Relaxed structures: Hg2Zn4S5Se

One point defect at a time was put into Hg2Zn4S5Se: Zn vacancy (site 2 of 4); S-on-Hg antisite (site 1 of 2); Hg vacancy (site 2 of 2). The perfect cell has 36 atoms. Its lattice was held, and the atoms relaxed.

Hg2Zn4S5Se (P3m1), relaxed in r2SCAN+D3(BJ)-ATM:
{"group": "P3m1", "cell": {"a": 3.927, "c": 19.629}, "sites": [["Hg", "1a", 0, 0, 0.4922], ["Hg", "1c", "2/3", "1/3", 0.9986], ["S", "1a", 0, 0, 0.055], ["S", "1a", 0, 0, 0.3643], ["S", "1c", "2/3", "1/3", 0.2093], ["S", "1c", "2/3", "1/3", 0.5486], ["S", "1c", "2/3", "1/3", 0.8707], ["Se", "1a", 0, 0, 0.7102], ["Zn", "1a", 0, 0, 0.1728], ["Zn", "1a", 0, 0, 0.8345], ["Zn", "1c", "2/3", "1/3", 0.3278], ["Zn", "1c", "2/3", "1/3", 0.666]]}

A neutral Zn vacancy (site 2 of 4) in Hg2Zn4S5Se (P3m1), 36-atom cell, relaxed in r2SCAN:
{"group": "P31m", "cell": {"a": 6.83, "c": 19.706}, "sites": [["Hg", "1a", 0, 0, 0.9967], ["Hg", "2b", "1/3", "2/3", 0.9964], ["Hg", "3c", 0, 0.6881, 0.4957], ["S", "1a", 0, 0, 0.2094], ["S", "1a", 0, 0, 0.5607], ["S", "1a", 0, 0, 0.8697], ["S", "2b", "1/3", "2/3", 0.2103], ["S", "2b", "1/3", "2/3", 0.5479], ["S", "2b", "1/3", "2/3", 0.8691], ["S", "3c", 0, 0.6663, 0.0546], ["S", "3c", 0, 0.6672, 0.3662], ["Se", "3c", 0, 0.6809, 0.707], ["Zn", "1a", 0, 0, 0.3284], ["Zn", "2b", "1/3", "2/3", 0.3297], ["Zn", "2b", "1/3", "2/3", 0.6665], ["Zn", "3c", 0, 0.6661, 0.1732], ["Zn", "3c", 0, 0.6662, 0.83]]}

A neutral Zn vacancy (site 2 of 4) in Hg2Zn4S5Se (P3m1), 36-atom cell, relaxed in PBEsol:
{"group": "P31m", "cell": {"a": 6.79, "c": 19.526}, "sites": [["Hg", "1a", 0, 0, 0.9974], ["Hg", "2b", "1/3", "2/3", 0.9958], ["Hg", "3c", 0, 0.6891, 0.4966], ["S", "1a", 0, 0, 0.2091], ["S", "1a", 0, 0, 0.563], ["S", "1a", 0, 0, 0.87], ["S", "2b", "1/3", "2/3", 0.2104], ["S", "2b", "1/3", "2/3", 0.5477], ["S", "2b", "1/3", "2/3", 0.8683], ["S", "3c", 0, 0.6654, 0.0539], ["S", "3c", 0, 0.6677, 0.3669], ["Se", "3c", 0, 0.6872, 0.7057], ["Zn", "1a", 0, 0, 0.3288], ["Zn", "2b", "1/3", "2/3", 0.3306], ["Zn", "2b", "1/3", "2/3", 0.6669], ["Zn", "3c", 0, 0.6658, 0.1732], ["Zn", "3c", 0, 0.6673, 0.8294]]}

A neutral Zn vacancy (site 2 of 4) in Hg2Zn4S5Se (P3m1), 36-atom cell, relaxed in r2SCAN+D3(BJ)-ATM:
{"group": "P31m", "cell": {"a": 6.802, "c": 19.629}, "sites": [["Hg", "1a", 0, 0, 0.9969], ["Hg", "2b", "1/3", "2/3", 0.9958], ["Hg", "3c", 0, 0.6893, 0.4958], ["S", "1a", 0, 0, 0.2093], ["S", "1a", 0, 0, 0.5621], ["S", "1a", 0, 0, 0.8698], ["S", "2b", "1/3", "2/3", 0.2105], ["S", "2b", "1/3", "2/3", 0.5479], ["S", "2b", "1/3", "2/3", 0.8686], ["S", "3c", 0, 0.6658, 0.0546], ["S", "3c", 0, 0.6674, 0.3664], ["Se", "3c", 0, 0.6835, 0.7065], ["Zn", "1a", 0, 0, 0.3284], ["Zn", "2b", "1/3", "2/3", 0.33], ["Zn", "2b", "1/3", "2/3", 0.6667], ["Zn", "3c", 0, 0.6659, 0.1733], ["Zn", "3c", 0, 0.6669, 0.8296]]}

A neutral S-on-Hg antisite (site 1 of 2) in Hg2Zn4S5Se (P3m1), 36-atom cell, relaxed in r2SCAN:
36
Lattice="0 -6.8302 0 -5.9151 3.4151 0 0 0 -19.7056" pbc="T T T"
Hg -1.91 -4.83 -19.221
S -4.07 -2.26 -17.207
S -0.191 -2.295 -17.1
S -2.09 1.13 -17.016
Zn -0.07 -0.083 -16.45
Zn -4.2 0 -16.434
Zn -2.092 -3.331 -16.31
Se -4.031 -0.018 -13.976
Se -0.081 0.005 -13.976
Se -2.089 -3.418 -13.887
Zn -4.059 -2.27 -13.066
Zn -0.077 -2.274 -13.129
Zn -2.062 1.11 -13.11
S -4.025 -2.3 -10.758
S -0.061 -2.316 -10.802
S -2.047 1.089 -10.79
Hg -2.038 -3.453 -9.732
Hg -4.021 -0.02 -9.678
Hg -0.082 -0.048 -9.708
S -1.995 -3.51 -7.191
S -3.956 -0.089 -7.158
S -0.014 -0.099 -7.183
Zn -3.962 -2.375 -6.478
Zn -0.028 -2.374 -6.486
Zn -1.967 1.05 -6.481
S -0.051 -2.425 -4.152
S -3.974 -2.394 -4.133
S -1.948 0.993 -4.141
Zn -3.995 -0.103 -3.507
Zn -2.055 -3.608 -3.393
Zn -5.904 3.224 -3.427
S -1.852 -3.159 -1.162
S -3.567 0.307 -1.226
S -5.67 3.214 -1.057
S -4.998 1.467 -0.174
Hg -3.87 -1.986 -0.05

A neutral S-on-Hg antisite (site 1 of 2) in Hg2Zn4S5Se (P3m1), 36-atom cell, relaxed in PBEsol:
36
Lattice="0 -6.7897 0 -5.8801 3.3949 0 0 0 -19.5259" pbc="T T T"
Hg -1.934 -4.834 -19.076
S -4.028 -2.253 -17.066
S -0.167 -2.288 -16.98
S -2.066 1.111 -16.864
Zn -0.048 -0.084 -16.32
Zn -4.15 -0.009 -16.299
Zn -2.067 -3.325 -16.195
Se -3.998 -0.022 -13.853
Se -0.07 -0.002 -13.859
Se -2.063 -3.401 -13.775
Zn -0.068 -2.266 -13.006
Zn -2.039 1.101 -12.993
Zn -4.022 -2.264 -12.95
S -3.993 -2.293 -10.653
S -0.057 -2.309 -10.693
S -2.028 1.08 -10.686
Hg -2.021 -3.44 -9.638
Hg -0.074 -0.054 -9.624
Hg -3.987 -0.027 -9.595
S -1.994 -3.479 -7.121
S -3.943 -0.078 -7.092
S -0.025 -0.088 -7.117
Zn -3.952 -2.351 -6.417
Zn -0.036 -2.349 -6.425
Zn -1.967 1.053 -6.418
S -3.969 -2.376 -4.084
S -0.068 -2.404 -4.1
S -1.954 0.994 -4.089
Zn -3.985 -0.098 -3.464
Zn -2.061 -3.575 -3.352
Zn -0.007 -0.181 -3.377
S -3.539 0.303 -1.196
S -1.814 -3.113 -1.137
S -5.662 3.218 -1.018
Hg -3.849 -1.981 -0.077
S -4.988 1.462 -0.131

A neutral S-on-Hg antisite (site 1 of 2) in Hg2Zn4S5Se (P3m1), 36-atom cell, relaxed in r2SCAN+D3(BJ)-ATM:
36
Lattice="0 -6.8018 0 -5.8905 3.4009 0 0 0 -19.6286" pbc="T T T"
Hg -1.878 -4.808 -19.152
S -4.057 -2.262 -17.144
S -0.2 -2.299 -17.046
S -2.085 1.111 -16.956
Zn -0.075 -0.094 -16.394
Zn -4.186 -0.01 -16.38
Zn -2.093 -3.333 -16.251
Se -4.016 -0.022 -13.93
Se -0.083 0 -13.93
Se -2.082 -3.409 -13.836
Zn -0.077 -2.269 -13.082
Zn -2.055 1.1 -13.063
Zn -4.045 -2.264 -13.019
S -0.062 -2.308 -10.763
S -2.042 1.082 -10.752
S -4.011 -2.29 -10.719
Hg -2.033 -3.44 -9.692
Hg -0.085 -0.049 -9.667
Hg -4.007 -0.019 -9.633
S -1.986 -3.494 -7.161
S -0.012 -0.097 -7.152
S -3.938 -0.087 -7.125
Zn -0.026 -2.362 -6.459
Zn -1.957 1.047 -6.453
Zn -3.944 -2.365 -6.448
S -3.958 -2.383 -4.11
S -0.05 -2.41 -4.132
S -1.939 0.992 -4.121
Zn -3.978 -0.101 -3.489
Zn -2.043 -3.588 -3.376
Zn -5.882 3.216 -3.402
S -1.826 -3.128 -1.156
S -3.544 0.318 -1.217
S -5.656 3.219 -1.04
S -4.97 1.475 -0.156
Hg -3.846 -1.963 -0.05

A neutral Hg vacancy (site 2 of 2) in Hg2Zn4S5Se (P3m1), 36-atom cell, spin-polarized, relaxed in r2SCAN:
{"group": "P31m", "cell": {"a": 6.83, "c": 19.706}, "sites": [["Hg", "2b", "1/3", "2/3", 0.5012], ["Hg", "3c", 0, 0.3335, 0.9985], ["S", "1a", 0, 0, 0.0555], ["S", "1a", 0, 0, 0.367], ["S", "2b", "1/3", "2/3", 0.0557], ["S", "2b", "1/3", "2/3", 0.368], ["S", "3c", 0, 0.2973, 0.5426], ["S", "3c", 0, 0.3339, 0.2113], ["S", "3c", 0, 0.3344, 0.8696], ["Se", "1a", 0, 0, 0.709], ["Se", "2b", "1/3", "2/3", 0.7055], ["Zn", "1a", 0, 0, 0.1768], ["Zn", "1a", 0, 0, 0.833], ["Zn", "2b", "1/3", "2/3", 0.1764], ["Zn", "2b", "1/3", "2/3", 0.8308], ["Zn", "3c", 0, 0.327, 0.3337], ["Zn", "3c", 0, 0.3301, 0.658]]}

A neutral Hg vacancy (site 2 of 2) in Hg2Zn4S5Se (P3m1), 36-atom cell, spin-polarized, relaxed in PBEsol:
{"group": "P31m", "cell": {"a": 6.79, "c": 19.526}, "sites": [["Hg", "2b", "1/3", "2/3", 0.5021], ["Hg", "3c", 0, 0.3336, 0.9988], ["S", "1a", 0, 0, 0.0552], ["S", "1a", 0, 0, 0.3686], ["S", "2b", "1/3", "2/3", 0.0554], ["S", "2b", "1/3", "2/3", 0.3685], ["S", "3c", 0, 0.2935, 0.5412], ["S", "3c", 0, 0.3338, 0.2114], ["S", "3c", 0, 0.3345, 0.8697], ["Se", "1a", 0, 0, 0.7088], ["Se", "2b", "1/3", "2/3", 0.705], ["Zn", "1a", 0, 0, 0.1769], ["Zn", "1a", 0, 0, 0.8334], ["Zn", "2b", "1/3", "2/3", 0.1766], ["Zn", "2b", "1/3", "2/3", 0.8309], ["Zn", "3c", 0, 0.3265, 0.3343], ["Zn", "3c", 0, 0.3298, 0.6572]]}

A neutral Hg vacancy (site 2 of 2) in Hg2Zn4S5Se (P3m1), 36-atom cell, spin-polarized, relaxed in r2SCAN+D3(BJ)-ATM:
{"group": "P31m", "cell": {"a": 6.802, "c": 19.629}, "sites": [["Hg", "2b", "1/3", "2/3", 0.5011], ["Hg", "3c", 0, 0.3339, 0.9984], ["S", "1a", 0, 0, 0.0556], ["S", "1a", 0, 0, 0.3688], ["S", "2b", "1/3", "2/3", 0.0561], ["S", "2b", "1/3", "2/3", 0.3681], ["S", "3c", 0, 0.2944, 0.5419], ["S", "3c", 0, 0.3336, 0.2117], ["S", "3c", 0, 0.3346, 0.8694], ["Se", "1a", 0, 0, 0.709], ["Se", "2b", "1/3", "2/3", 0.705], ["Zn", "1a", 0, 0, 0.1768], ["Zn", "1a", 0, 0, 0.8331], ["Zn", "2b", "1/3", "2/3", 0.1769], ["Zn", "2b", "1/3", "2/3", 0.8304], ["Zn", "3c", 0, 0.326, 0.3342], ["Zn", "3c", 0, 0.3295, 0.6575]]}
